Relaxed structures: AlBNP

In AlBNP, every Al atom was replaced by Ga or In. Each began in the structure of AlBNP, and the atoms and the lattice relaxed within its symmetry.

AlBNP (Amm2), unstable to distortion according to a learned potential, relaxed in r2SCAN+rVV10:
{"group": "Amm2", "cell": {"a": 6.915, "b": 3.146, "c": 16.82}, "sites": [["Al", "2a", 0, 0, 0.3328], ["Al", "2a", 0, 0, 0.6874], ["Al", "2a", 0, 0, 0.9777], ["B", "2b", 0.5, 0, 0.3499], ["B", "2b", 0.5, 0, 0.6672], ["B", "2b", 0.5, 0, 0.984], ["N", "2a", 0, 0, 0.4354], ["N", "2a", 0, 0, 0.7889], ["N", "2b", 0.5, 0, 0.8935], ["P", "2a", 0, 0, 0.1043], ["P", "2b", 0.5, 0, 0.2304], ["P", "2b", 0.5, 0, 0.5485]]}

AlBNP (Amm2), unstable to distortion according to a learned potential, relaxed in rVV10:
{"group": "Amm2", "cell": {"a": 7.063, "b": 3.174, "c": 16.907}, "sites": [["Al", "2a", 0, 0, 0.3325], ["Al", "2a", 0, 0, 0.6866], ["Al", "2a", 0, 0, 0.9777], ["B", "2b", 0.5, 0, 0.3498], ["B", "2b", 0.5, 0, 0.6676], ["B", "2b", 0.5, 0, 0.9844], ["N", "2a", 0, 0, 0.4353], ["N", "2a", 0, 0, 0.7884], ["N", "2b", 0.5, 0, 0.8941], ["P", "2a", 0, 0, 0.1042], ["P", "2b", 0.5, 0, 0.2306], ["P", "2b", 0.5, 0, 0.5489]]}

GaBNP (Amm2), unstable to distortion according to a learned potential, relaxed in r2SCAN+rVV10:
{"group": "Amm2", "cell": {"a": 6.966, "b": 3.203, "c": 16.877}, "sites": [["B", "2b", 0.5, 0, 0.3495], ["B", "2b", 0.5, 0, 0.6673], ["B", "2b", 0.5, 0, 0.9839], ["Ga", "2a", 0, 0, 0.3319], ["Ga", "2a", 0, 0, 0.6836], ["Ga", "2a", 0, 0, 0.9816], ["N", "2a", 0, 0, 0.4366], ["N", "2a", 0, 0, 0.787], ["N", "2b", 0.5, 0, 0.894], ["P", "2a", 0, 0, 0.1061], ["P", "2b", 0.5, 0, 0.23], ["P", "2b", 0.5, 0, 0.5484]]}

GaBNP (Amm2), unstable to distortion according to a learned potential, relaxed in rVV10:
{"group": "Amm2", "cell": {"a": 7.098, "b": 3.242, "c": 17.041}, "sites": [["B", "2b", 0.5, 0, 0.3491], ["B", "2b", 0.5, 0, 0.6674], ["B", "2b", 0.5, 0, 0.984], ["Ga", "2a", 0, 0, 0.3319], ["Ga", "2a", 0, 0, 0.6831], ["Ga", "2a", 0, 0, 0.982], ["N", "2a", 0, 0, 0.4368], ["N", "2a", 0, 0, 0.7867], ["N", "2b", 0.5, 0, 0.8945], ["P", "2a", 0, 0, 0.1061], ["P", "2b", 0.5, 0, 0.2299], ["P", "2b", 0.5, 0, 0.5484]]}

InBNP (Amm2), unstable to distortion according to a learned potential, relaxed in rVV10:
{"group": "Amm2", "cell": {"a": 5.844, "b": 3.285, "c": 22.592}, "sites": [["B", "2b", 0.5, 0, 0.0292], ["B", "2b", 0.5, 0, 0.4603], ["B", "2b", 0.5, 0, 0.6533], ["In", "2a", 0, 0, 0.3043], ["In", "2a", 0, 0, 0.66], ["In", "2a", 0, 0, 0.9507], ["N", "2a", 0, 0, 0.3961], ["N", "2a", 0, 0, 0.7513], ["N", "2b", 0.5, 0, 0.9628], ["P", "2a", 0, 0, 0.0642], ["P", "2b", 0.5, 0, 0.1979], ["P", "2b", 0.5, 0, 0.5698]]}

GaBNP (Amm2), held on the lattice of AlBNP, relaxed in r2SCAN+rVV10:
{"group": "Amm2", "cell": {"a": 6.914, "b": 3.145, "c": 16.821}, "sites": [["B", "2b", 0.5, 0, 0.3489], ["B", "2b", 0.5, 0, 0.6663], ["B", "2b", 0.5, 0, 0.9829], ["Ga", "2a", 0, 0, 0.3333], ["Ga", "2a", 0, 0, 0.685], ["Ga", "2a", 0, 0, 0.983], ["N", "2a", 0, 0, 0.4373], ["N", "2a", 0, 0, 0.7876], ["N", "2b", 0.5, 0, 0.8925], ["P", "2a", 0, 0, 0.1063], ["P", "2b", 0.5, 0, 0.2294], ["P", "2b", 0.5, 0, 0.5475]]}

GaBNP (Amm2), held on the lattice of AlBNP, relaxed in rVV10:
{"group": "Amm2", "cell": {"a": 7.066, "b": 3.174, "c": 16.909}, "sites": [["B", "2b", 0.5, 0, 0.3485], ["B", "2b", 0.5, 0, 0.6664], ["B", "2b", 0.5, 0, 0.983], ["Ga", "2a", 0, 0, 0.3333], ["Ga", "2a", 0, 0, 0.6844], ["Ga", "2a", 0, 0, 0.9832], ["N", "2a", 0, 0, 0.4375], ["N", "2a", 0, 0, 0.7874], ["N", "2b", 0.5, 0, 0.8928], ["P", "2a", 0, 0, 0.1064], ["P", "2b", 0.5, 0, 0.2293], ["P", "2b", 0.5, 0, 0.5477]]}
